Relaxed structures from a DFT study of 2H-MoSe2 (P63/mmc) with Ta on 3.12% of the Mo sites (5.0×10²⁰ cm⁻³); bulk layered crystal, periodic array of neutral dopants, at the undoped r2SCAN+rVV10 lattice

They can include metastable forms, forms that only their symmetry keeps from distorting, and reference structures, such as a clean host or a free molecule. Many lattices were held, and may come from another functional.

A doped cell (31 Mo, 64 Se and 1 Ta atoms), relaxed in r2SCAN+rVV10 on the undoped crystal's lattice:
96
Lattice="0 0 -13.0926 6.6107 -11.45 0 -13.2214 0 0" pbc="T T T"
Se -4.929 -10.512 -11.493
Se -1.645 -10.498 -11.48
Se 1.645 -10.498 -11.48
Se 4.929 -10.512 -11.493
Se -6.611 -7.6 -11.493
Se -3.305 -7.633 -11.474
Se 0 -7.633 -11.476
Se 3.305 -7.633 -11.474
Se -8.265 -4.763 -11.48
Se -4.956 -4.763 -11.48
Se -1.653 -4.771 -11.476
Se 1.653 -4.771 -11.476
Se -9.91 -1.914 -11.48
Se -6.611 -1.908 -11.479
Se -3.311 -1.914 -11.48
Se 0 -1.908 -11.474
Ta -6.611 -9.542 -9.819
Mo -3.284 -9.545 -9.819
Mo 0 -9.545 -9.819
Mo 3.284 -9.545 -9.819
Mo -8.271 -6.659 -9.819
Mo -4.95 -6.659 -9.819
Mo -1.654 -6.68 -9.819
Mo 1.654 -6.68 -9.819
Mo -9.913 -3.815 -9.819
Mo -6.611 -3.815 -9.819
Mo -3.308 -3.815 -9.819
Mo 0 -3.815 -9.819
Mo -11.555 -0.971 -9.819
Mo -8.261 -0.955 -9.819
Mo -4.96 -0.955 -9.819
Mo -1.666 -0.971 -9.819
Se -1.645 -10.498 -8.159
Se 1.645 -10.498 -8.159
Se -3.305 -7.633 -8.165
Se 0 -7.633 -8.163
Se 3.305 -7.633 -8.165
Se -8.265 -4.763 -8.159
Se -4.956 -4.763 -8.159
Se -1.653 -4.771 -8.163
Se 1.653 -4.771 -8.163
Se -9.91 -1.914 -8.159
Se -6.611 -1.908 -8.16
Se -3.311 -1.914 -8.159
Se 0 -1.908 -8.165
Se -4.929 -10.512 -8.146
Se 4.929 -10.512 -8.146
Se -6.611 -7.6 -8.146
Se -6.611 -9.542 -4.934
Se -3.306 -9.542 -4.933
Se 0 -9.541 -4.933
Se 3.306 -9.542 -4.933
Se -8.263 -6.68 -4.933
Se -4.958 -6.68 -4.933
Se -1.653 -6.679 -4.933
Se 1.653 -6.679 -4.933
Se -9.916 -3.817 -4.933
Se -6.611 -3.817 -4.933
Se -3.305 -3.817 -4.933
Se 0 -3.816 -4.933
Se -11.569 -0.954 -4.933
Se -8.264 -0.954 -4.933
Se -4.958 -0.954 -4.933
Se -1.652 -0.954 -4.933
Mo -4.958 -10.496 -3.273
Mo -1.653 -10.495 -3.273
Mo 1.653 -10.495 -3.273
Mo 4.958 -10.496 -3.273
Mo -6.611 -7.633 -3.273
Mo -3.305 -7.633 -3.273
Mo 0 -7.633 -3.273
Mo 3.305 -7.633 -3.273
Mo -8.264 -4.771 -3.273
Mo -4.958 -4.771 -3.273
Mo -1.652 -4.771 -3.273
Mo 1.652 -4.771 -3.273
Mo -9.917 -1.908 -3.273
Mo -6.611 -1.908 -3.273
Mo -3.305 -1.908 -3.273
Mo 0 -1.909 -3.273
Se -6.611 -9.542 -1.612
Se -3.306 -9.542 -1.613
Se 0 -9.541 -1.614
Se 3.306 -9.542 -1.613
Se -8.263 -6.68 -1.613
Se -4.958 -6.68 -1.613
Se -1.653 -6.679 -1.613
Se 1.653 -6.679 -1.613
Se -9.916 -3.817 -1.614
Se -6.611 -3.817 -1.614
Se -3.305 -3.817 -1.614
Se 0 -3.816 -1.613
Se -11.569 -0.954 -1.613
Se -8.264 -0.954 -1.614
Se -4.958 -0.954 -1.614
Se -1.652 -0.954 -1.613
